Relaxed structures: BaO6Br2

One point defect at a time was put into BaO6Br2: O vacancy (site 1 of 3); Ba vacancy. The perfect cell has 36 atoms. Its lattice was held, and the atoms relaxed.

A neutral O vacancy (site 1 of 3) in BaO6Br2 (C2/c), 36-atom cell, relaxed in r2SCAN:
35
Lattice="0 7.9973 0 -5.4498 0 6.6267 6.9024 0 6.6225" pbc="T T T"
O 0.929 0.416 1.055
Br 2.126 7.89 2.086
O 2.736 1.275 2.758
O 1.243 7.198 3.319
O -0.424 4.746 3.373
O -1.999 2.701 3.902
O -1.798 7.573 4.297
Br 4.755 0.149 4.563
Br -1.393 4.09 4.562
Ba 2.039 5.106 5.014
Br -0.649 0.085 5.391
O -0.23 3.562 5.642
O 6.157 2.779 5.968
O -0.049 6.681 6.043
O -1.614 0.729 6.587
O 4.612 4.797 6.586
O 2.99 7.193 6.637
O -3.152 3.222 6.691
O 1.435 1.253 7.16
O -4.691 5.287 7.243
O 1.697 4.38 7.628
Br 2.036 7.865 7.836
Br -4.101 3.881 7.889
Ba -0.608 2.773 8.314
Ba 5.521 6.839 8.254
Br 2.866 3.881 8.711
O 3.203 0.402 8.901
O -2.941 4.385 8.98
O 3.457 5.283 9.357
O 0.305 0.741 9.903
O 1.909 3.239 9.911
O -0.926 3.918 10.823
Ba 2.733 1.139 11.575
Br 0.193 4.238 12.023
O 0.503 7.538 12.28

A neutral O vacancy (site 1 of 3) in BaO6Br2 (C2/c), 36-atom cell, relaxed in PBEsol:
35
Lattice="0 8.0872 0 -5.3445 0 6.5026 6.8283 0 6.5474" pbc="T T T"
O 0.906 0.431 1.051
Br 2.119 7.981 2.069
O 2.736 1.268 2.779
O -0.388 4.822 3.293
O 1.235 7.257 3.299
O -1.96 2.743 3.787
O -1.767 7.67 4.211
Br -1.366 4.135 4.475
Ba 2.02 5.183 4.948
Br -0.608 0.079 5.315
O -0.19 3.607 5.555
O 6.086 2.799 5.951
O -0.033 6.755 5.991
O -1.584 0.756 6.501
O -3.066 3.243 6.546
O 4.551 4.86 6.532
O 2.987 7.265 6.505
O 1.431 1.262 7.008
O -4.598 5.346 7.063
O 1.684 4.427 7.518
Br -4.022 3.935 7.737
Br 2.025 7.96 7.707
Ba 5.471 6.896 8.135
Ba -0.563 2.782 8.184
Br 2.869 3.937 8.603
O 3.209 0.405 8.769
O -2.848 4.433 8.83
O 3.444 5.348 9.268
O 0.375 0.764 9.721
O 1.904 3.268 9.799
O -0.9 3.932 10.655
Br -0.642 0.16 11.002
Ba 2.739 1.175 11.404
Br 0.238 4.261 11.849
O 0.563 7.633 12.091

A neutral Ba vacancy in BaO6Br2 (C2/c), 36-atom cell, spin-polarized, relaxed in r2SCAN:
{"group": "P2", "cell": {"a": 8.58, "b": 7.997, "c": 9.566, "beta": 94.38}, "sites": [["Ba", "1a", 0, 0.8619, 0], ["Ba", "1c", 0.5, 0.1486, 0], ["Ba", "1d", 0.5, 0.3516, 0.5], ["Br", "2e", 0.227, 0.5007, 0.8039], ["Br", "2e", 0.2374, 0.9872, 0.3063], ["Br", "2e", 0.2674, 0.5114, 0.2001], ["Br", "2e", 0.2674, 0.9909, 0.6891], ["O", "2e", 0.0522, 0.5828, 0.8218], ["O", "2e", 0.0554, 0.9199, 0.3001], ["O", "2e", 0.2257, 0.4161, 0.6479], ["O", "2e", 0.2396, 0.3431, 0.9171], ["O", "2e", 0.2439, 0.1549, 0.4083], ["O", "2e", 0.2456, 0.0621, 0.1436], ["O", "2e", 0.2624, 0.9397, 0.8583], ["O", "2e", 0.2694, 0.6784, 0.0981], ["O", "2e", 0.2856, 0.5796, 0.3623], ["O", "2e", 0.2947, 0.8162, 0.6061], ["O", "2e", 0.4375, 0.095, 0.694], ["O", "2e", 0.4395, 0.4157, 0.1858]]}

A neutral Ba vacancy in BaO6Br2 (C2/c), 36-atom cell, spin-polarized, relaxed in PBEsol:
{"group": "P2", "cell": {"a": 8.417, "b": 8.087, "c": 9.46, "beta": 94.38}, "sites": [["Ba", "1a", 0, 0.857, 0], ["Ba", "1c", 0.5, 0.1552, 0], ["Ba", "1d", 0.5, 0.3481, 0.5], ["Br", "2e", 0.231, 0.5041, 0.8079], ["Br", "2e", 0.2389, 0.9848, 0.3084], ["Br", "2e", 0.2663, 0.9945, 0.6872], ["Br", "2e", 0.2666, 0.5102, 0.1973], ["O", "2e", 0.0501, 0.5847, 0.8256], ["O", "2e", 0.0526, 0.9149, 0.3016], ["O", "2e", 0.2249, 0.4107, 0.6527], ["O", "2e", 0.2398, 0.3499, 0.9269], ["O", "2e", 0.2412, 0.1507, 0.4132], ["O", "2e", 0.2447, 0.0609, 0.1433], ["O", "2e", 0.2622, 0.9446, 0.8597], ["O", "2e", 0.2739, 0.6823, 0.1016], ["O", "2e", 0.277, 0.5682, 0.3652], ["O", "2e", 0.2921, 0.8214, 0.6016], ["O", "2e", 0.4423, 0.0963, 0.6929], ["O", "2e", 0.4452, 0.4163, 0.1879]]}
